Relaxed structures: Pb3ZrTi2O9

Shear strain was applied to Pb3ZrTi2O9 between [010] and [100]. The strain is the decrease of the right angle between them, in hundredths of a radian. Indices refer to the conventional cell of the ordered crystal (Cmm2). On the tetragonal axes of the simpler crystal in which Ti and Zr aren't told apart, [010] is of the type <110> and [100] is of the type <110>. Only the atoms relaxed in the strained cells.

Pb3ZrTi2O9 (Cmm2), +2.25% shear strain between [010] and [100], relaxed in PBE:
{"group": "P2", "cell": {"a": 5.568, "b": 4.615, "c": 8.746, "beta": 107.27}, "sites": [["O", "1b", 0, 0.4776, 0.5], ["O", "1c", 0.5, 0.0132, 0], ["O", "1d", 0.5, 0.4856, 0.5], ["O", "2e", 0.1555, 0.4904, 0.8263], ["O", "2e", 0.1697, 0.9669, 0.3403], ["O", "2e", 0.3269, 0.482, 0.1739], ["Pb", "1a", 0, 0.1515, 0], ["Pb", "2e", 0.3316, 0.1464, 0.6627], ["Ti", "2e", 0.1686, 0.5898, 0.3384], ["Zr", "1c", 0.5, 0.5917, 0]]}

Pb3ZrTi2O9 (Cmm2), +4.5% shear strain between [010] and [100], relaxed in PBE:
{"group": "P2", "cell": {"a": 5.569, "b": 4.615, "c": 8.688, "beta": 106.1}, "sites": [["O", "1b", 0, 0.4734, 0.5], ["O", "1c", 0.5, 0.0133, 0], ["O", "1d", 0.5, 0.4893, 0.5], ["O", "2e", 0.1568, 0.4943, 0.8264], ["O", "2e", 0.1692, 0.967, 0.3402], ["O", "2e", 0.3259, 0.4775, 0.174], ["Pb", "1a", 0, 0.1516, 0], ["Pb", "2e", 0.3319, 0.1466, 0.6628], ["Ti", "2e", 0.1681, 0.5901, 0.3384], ["Zr", "1c", 0.5, 0.5921, 0]]}

Pb3ZrTi2O9 (Cmm2), +6.75% shear strain between [010] and [100], relaxed in PBE:
{"group": "P2", "cell": {"a": 5.571, "b": 4.615, "c": 8.63, "beta": 104.92}, "sites": [["O", "1b", 0, 0.469, 0.5], ["O", "1c", 0.5, 0.0135, 0], ["O", "1d", 0.5, 0.4929, 0.5], ["O", "2e", 0.1581, 0.498, 0.8266], ["O", "2e", 0.1687, 0.9672, 0.34], ["O", "2e", 0.3248, 0.4729, 0.174], ["Pb", "1a", 0, 0.1517, 0], ["Pb", "2e", 0.3323, 0.1468, 0.663], ["Ti", "2e", 0.1676, 0.5906, 0.3384], ["Zr", "1c", 0.5, 0.5926, 0]]}
